Relaxed structures: TiO2

A uniaxial stress strained TiO2 along [0001]. Positive strain is tensile. The atoms and the rest of the lattice relaxed, so that the only stress is the imposed one.

TiO2 (P3121), -1.5% uniaxial strain along [0001], relaxed in PBE (Quantum ESPRESSO):
{"group": "P3_121", "cell": {"a": 5.788, "c": 6.225}, "sites": [["O", "6c", 0.2088, 0.7832, 0.4969], ["Ti", "3a", 0, 0.4978, "2/3"]]}

TiO2 (P3121), -0.75% uniaxial strain along [0001], relaxed in PBE (Quantum ESPRESSO):
{"group": "P3_121", "cell": {"a": 5.77, "c": 6.272}, "sites": [["O", "6c", 0.2091, 0.7834, 0.4971], ["Ti", "3a", 0, 0.498, "2/3"]]}

TiO2 (P3121), +0.75% uniaxial strain along [0001], relaxed in PBE (Quantum ESPRESSO):
{"group": "P3_121", "cell": {"a": 5.733, "c": 6.367}, "sites": [["O", "6c", 0.21, 0.7843, 0.4979], ["Ti", "3a", 0, 0.4985, "2/3"]]}

TiO2 (P3121), +1.5% uniaxial strain along [0001], relaxed in PBE (Quantum ESPRESSO):
{"group": "P3_121", "cell": {"a": 5.714, "c": 6.414}, "sites": [["O", "6c", 0.2102, 0.7844, 0.498], ["Ti", "3a", 0, 0.4986, "2/3"]]}

TiO2 (P3121), +1.5% uniaxial strain along [0001], other dimensions held, relaxed in PBE (Quantum ESPRESSO):
{"group": "P3_121", "cell": {"a": 5.751, "c": 6.414}, "sites": [["O", "6c", 0.2133, 0.7849, 0.4993], ["Ti", "3a", 0, 0.4995, "2/3"]]}
